Relaxed structures: GaAlSb2

A uniaxial stress strained GaAlSb2 along [0001]. Positive strain is tensile. The atoms and the rest of the lattice relaxed, so that the only stress is the imposed one.

GaAlSb2 (P3m1), relaxed in HSE06 (VASP):
{"group": "P3m1", "cell": {"a": 4.341, "c": 7.146}, "sites": [["Al", "1a", 0, 0, 0.9998], ["Ga", "1b", "1/3", "2/3", 0.5008], ["Sb", "1a", 0, 0, 0.3751], ["Sb", "1b", "1/3", "2/3", 0.8741]]}

GaAlSb2 (P3m1), -1% uniaxial strain along [0001], relaxed in HSE06 (VASP):
{"group": "P3m1", "cell": {"a": 4.348, "c": 7.075}, "sites": [["Al", "1a", 0, 0, 0.9989], ["Ga", "1b", "1/3", "2/3", 0.5], ["Sb", "1a", 0, 0, 0.3758], ["Sb", "1b", "1/3", "2/3", 0.875]]}

GaAlSb2 (P3m1), -1% uniaxial strain along [0001], relaxed in PBEsol (Quantum ESPRESSO):
{"group": "P3m1", "cell": {"a": 4.33, "c": 7.044}, "sites": [["Al", "1a", 0, 0, 0.9988], ["Ga", "1b", "1/3", "2/3", 0.5], ["Sb", "1a", 0, 0, 0.3762], ["Sb", "1b", "1/3", "2/3", 0.8748]]}

GaAlSb2 (P3m1), -1% uniaxial strain along [0001], relaxed in r2SCAN (VASP):
{"group": "P3m1", "cell": {"a": 4.35, "c": 7.087}, "sites": [["Al", "1a", 0, 0, 0.999], ["Ga", "1b", "1/3", "2/3", 0.5002], ["Sb", "1a", 0, 0, 0.376], ["Sb", "1b", "1/3", "2/3", 0.8746]]}

GaAlSb2 (P3m1), -1% uniaxial strain along [0001], relaxed in WC (SIESTA):
{"group": "P3m1", "cell": {"a": 4.362, "c": 7.088}, "sites": [["Al", "1a", 0, 0, 0.9986], ["Ga", "1b", "1/3", "2/3", 0.4999], ["Sb", "1a", 0, 0, 0.376], ["Sb", "1b", "1/3", "2/3", 0.8752]]}

GaAlSb2 (P3m1), +1% uniaxial strain along [0001], relaxed in HSE06 (VASP):
{"group": "P3m1", "cell": {"a": 4.333, "c": 7.218}, "sites": [["Al", "1a", 0, 0, 0.0006], ["Ga", "1b", "1/3", "2/3", 0.5015], ["Sb", "1a", 0, 0, 0.3745], ["Sb", "1b", "1/3", "2/3", 0.8732]]}

GaAlSb2 (P3m1), +1% uniaxial strain along [0001], relaxed in PBEsol (Quantum ESPRESSO):
{"group": "P3m1", "cell": {"a": 4.313, "c": 7.186}, "sites": [["Al", "1a", 0, 0, 0.0006], ["Ga", "1b", "1/3", "2/3", 0.5017], ["Sb", "1a", 0, 0, 0.3748], ["Sb", "1b", "1/3", "2/3", 0.8728]]}

GaAlSb2 (P3m1), +1% uniaxial strain along [0001], relaxed in r2SCAN (VASP):
{"group": "P3m1", "cell": {"a": 4.335, "c": 7.23}, "sites": [["Al", "1a", 0, 0, 0.0006], ["Ga", "1b", "1/3", "2/3", 0.5019], ["Sb", "1a", 0, 0, 0.3746], ["Sb", "1b", "1/3", "2/3", 0.8727]]}

GaAlSb2 (P3m1), +1% uniaxial strain along [0001], relaxed in WC (SIESTA):
{"group": "P3m1", "cell": {"a": 4.345, "c": 7.231}, "sites": [["Al", "1a", 0, 0, 0.0004], ["Ga", "1b", "1/3", "2/3", 0.5017], ["Sb", "1a", 0, 0, 0.3746], ["Sb", "1b", "1/3", "2/3", 0.8731]]}

GaAlSb2 (P3m1), +2% uniaxial strain along [0001], relaxed in HSE06 (VASP):
{"group": "P3m1", "cell": {"a": 4.326, "c": 7.289}, "sites": [["Al", "1a", 0, 0, 0.0013], ["Ga", "1b", "1/3", "2/3", 0.5022], ["Sb", "1a", 0, 0, 0.3739], ["Sb", "1b", "1/3", "2/3", 0.8725]]}

GaAlSb2 (P3m1), +2% uniaxial strain along [0001], relaxed in PBEsol (Quantum ESPRESSO):
{"group": "P3m1", "cell": {"a": 4.306, "c": 7.257}, "sites": [["Al", "1a", 0, 0, 0.0014], ["Ga", "1b", "1/3", "2/3", 0.5024], ["Sb", "1a", 0, 0, 0.3741], ["Sb", "1b", "1/3", "2/3", 0.8719]]}

GaAlSb2 (P3m1), +2% uniaxial strain along [0001], relaxed in r2SCAN (VASP):
{"group": "P3m1", "cell": {"a": 4.328, "c": 7.301}, "sites": [["Al", "1a", 0, 0, 0.0013], ["Ga", "1b", "1/3", "2/3", 0.5024], ["Sb", "1a", 0, 0, 0.3741], ["Sb", "1b", "1/3", "2/3", 0.872]]}

GaAlSb2 (P3m1), +2% uniaxial strain along [0001], relaxed in WC (SIESTA):
{"group": "P3m1", "cell": {"a": 4.337, "c": 7.303}, "sites": [["Al", "1a", 0, 0, 0.0012], ["Ga", "1b", "1/3", "2/3", 0.5024], ["Sb", "1a", 0, 0, 0.3739], ["Sb", "1b", "1/3", "2/3", 0.8723]]}

GaAlSb2 (P3m1), +2% uniaxial strain along [0001], other dimensions held, relaxed in HSE06 (VASP):
{"group": "P3m1", "cell": {"a": 4.341, "c": 7.289}, "sites": [["Al", "1a", 0, 0, 0.0011], ["Ga", "1b", "1/3", "2/3", 0.5019], ["Sb", "1a", 0, 0, 0.374], ["Sb", "1b", "1/3", "2/3", 0.8728]]}

GaAlSb2 (P3m1), +2% uniaxial strain along [0001], other dimensions held, relaxed in PBEsol (Quantum ESPRESSO):
{"group": "P3m1", "cell": {"a": 4.321, "c": 7.257}, "sites": [["Al", "1a", 0, 0, 0.0011], ["Ga", "1b", "1/3", "2/3", 0.502], ["Sb", "1a", 0, 0, 0.3744], ["Sb", "1b", "1/3", "2/3", 0.8722]]}

GaAlSb2 (P3m1), +2% uniaxial strain along [0001], other dimensions held, relaxed in r2SCAN (VASP):
{"group": "P3m1", "cell": {"a": 4.342, "c": 7.301}, "sites": [["Al", "1a", 0, 0, 0.001], ["Ga", "1b", "1/3", "2/3", 0.5022], ["Sb", "1a", 0, 0, 0.3743], ["Sb", "1b", "1/3", "2/3", 0.8723]]}

GaAlSb2 (P3m1), +2% uniaxial strain along [0001], other dimensions held, relaxed in WC (SIESTA):
{"group": "P3m1", "cell": {"a": 4.353, "c": 7.303}, "sites": [["Al", "1a", 0, 0, 0.0009], ["Ga", "1b", "1/3", "2/3", 0.5021], ["Sb", "1a", 0, 0, 0.3741], ["Sb", "1b", "1/3", "2/3", 0.8727]]}
